Relaxed structures: TeO2

In TeO2, one Te atom in 8 was replaced by B, Zr or Re. All runs used one cell of 24 atoms, in which the atoms and the lattice relaxed.

B substituting for Te in TeO2 (P41212), 1 in 8, relaxed in r2SCAN:
24
Lattice="-4.8351 4.8771 -0.0213 -4.8898 -4.9329 -0.0963 4.9467 0.079 7.4411" pbc="T T T"
B -8.46 0.173 0.12
O -3.151 -1.312 0.27
O -3.436 3.722 0.405
O -3.809 -3.895 1.218
O -4.021 1.193 1.287
Te -2.578 2.556 1.684
Te -2.542 -2.333 1.765
O -6.173 -0.58 2.161
O -1.391 -0.651 2.289
O -3.857 -1.859 3.02
O -3.743 3.145 3.137
Te -5.069 -0.185 3.636
Te -0.146 -0.171 3.594
O -1.61 -3.568 4.143
O -1.68 1.2 4.16
O -0.674 -1.179 5.123
O -0.821 3.66 5.102
Te -2.347 -2.46 5.502
Te -2.284 2.26 5.589
O 1.275 0.777 5.878
O -3.419 0.651 6.257
O -1.094 1.783 6.985
O -1.483 -2.876 7.101
Te 0.246 0.164 7.323

B substituting for Te in TeO2 (P41212), 1 in 8, relaxed in PBEsol:
24
Lattice="-4.9113 4.8671 -0.0171 -4.9313 -4.8875 -0.0851 4.9973 0.0572 7.2236" pbc="T T T"
B -8.594 0.18 0.109
O -3.192 -1.336 0.207
O -8.389 -1.202 0.251
O -3.856 -3.912 1.239
O -4.093 1.168 1.319
Te -2.516 -2.329 1.726
Te -2.594 2.519 1.666
O -1.323 -0.672 2.136
O -6.181 -0.618 2.062
O -3.816 -1.787 3.015
O -3.747 3.201 3.127
Te -0.115 -0.113 3.473
Te -5.099 -0.154 3.564
O -1.625 -3.515 3.979
O -1.724 1.227 3.967
O -0.694 -1.114 5.027
O -0.844 3.655 5.029
Te -2.393 -2.406 5.349
Te -2.369 2.289 5.415
O 1.21 0.82 5.656
O -3.575 0.678 6.032
O -1.216 1.707 6.844
O -1.512 -2.897 6.946
Te 0.195 0.118 7.111

Zr substituting for Te in TeO2 (P41212), 1 in 8, relaxed in r2SCAN:
{"group": "C2", "cell": {"a": 16.165, "b": 7.041, "c": 6.925, "beta": 115.27}, "sites": [["O", "4c", 0.0253, 0.5544, 0.2252], ["O", "4c", 0.034, 0.0306, 0.7405], ["O", "4c", 0.0948, 0.2239, 0.1454], ["O", "4c", 0.0974, 0.6907, 0.641], ["O", "4c", 0.1294, 0.852, 0.1739], ["O", "4c", 0.1685, 0.282, 0.7115], ["O", "4c", 0.2218, 0.9239, 0.9128], ["O", "4c", 0.2235, 0.4708, 0.4313], ["Te", "2b", 0, 0.5229, 0.5], ["Te", "4c", 0.1234, 0.4867, 0.1556], ["Te", "4c", 0.1264, 0.9891, 0.6473], ["Te", "4c", 0.2431, 0.9762, 0.2332], ["Zr", "2a", 0, 0.0164, 0]]}

Zr substituting for Te in TeO2 (P41212), 1 in 8, relaxed in PBEsol:
{"group": "C2", "cell": {"a": 15.925, "b": 6.978, "c": 6.885, "beta": 115.5}, "sites": [["O", "4c", 0.0217, 0.5463, 0.217], ["O", "4c", 0.0297, 0.0269, 0.7328], ["O", "4c", 0.0985, 0.2206, 0.1375], ["O", "4c", 0.1003, 0.6859, 0.6389], ["O", "4c", 0.1288, 0.8473, 0.174], ["O", "4c", 0.1624, 0.2896, 0.7022], ["O", "4c", 0.2238, 0.9291, 0.9142], ["O", "4c", 0.226, 0.4749, 0.4285], ["Te", "2b", 0, 0.5129, 0.5], ["Te", "4c", 0.1235, 0.4911, 0.1439], ["Te", "4c", 0.1259, 0.991, 0.6403], ["Te", "4c", 0.2442, 0.9842, 0.2382], ["Zr", "2a", 0, 0.0132, 0]]}

Re substituting for Te in TeO2 (P41212), 1 in 8, spin-polarized, relaxed in r2SCAN:
{"group": "C2", "cell": {"a": 15.891, "b": 7.007, "c": 6.898, "beta": 115.01}, "sites": [["O", "4c", 0.0242, 0.5376, 0.2225], ["O", "4c", 0.0295, 0.0413, 0.7416], ["O", "4c", 0.0975, 0.6887, 0.6402], ["O", "4c", 0.1003, 0.2179, 0.1385], ["O", "4c", 0.1208, 0.8542, 0.1679], ["O", "4c", 0.1728, 0.2807, 0.709], ["O", "4c", 0.2197, 0.9259, 0.92], ["O", "4c", 0.2259, 0.4678, 0.4214], ["Re", "2a", 0, 0.031, 0], ["Te", "2b", 0, 0.5174, 0.5], ["Te", "4c", 0.1237, 0.4896, 0.1472], ["Te", "4c", 0.1251, 0.9925, 0.6509], ["Te", "4c", 0.2387, 0.9795, 0.2339]]}

Re substituting for Te in TeO2 (P41212), 1 in 8, spin-polarized, relaxed in PBEsol:
{"group": "C2", "cell": {"a": 15.691, "b": 6.932, "c": 6.847, "beta": 115.27}, "sites": [["O", "4c", 0.0207, 0.5308, 0.2143], ["O", "4c", 0.0257, 0.037, 0.7361], ["O", "4c", 0.1004, 0.6815, 0.6393], ["O", "4c", 0.103, 0.2154, 0.1334], ["O", "4c", 0.1195, 0.8509, 0.1658], ["O", "4c", 0.1666, 0.2869, 0.6995], ["O", "4c", 0.2224, 0.9286, 0.9214], ["O", "4c", 0.2282, 0.4738, 0.4198], ["Re", "2a", 0, 0.0287, 0], ["Te", "2b", 0, 0.505, 0.5], ["Te", "4c", 0.1234, 0.4962, 0.1354], ["Te", "4c", 0.1249, 0.9935, 0.6437], ["Te", "4c", 0.2403, 0.9885, 0.2382]]}
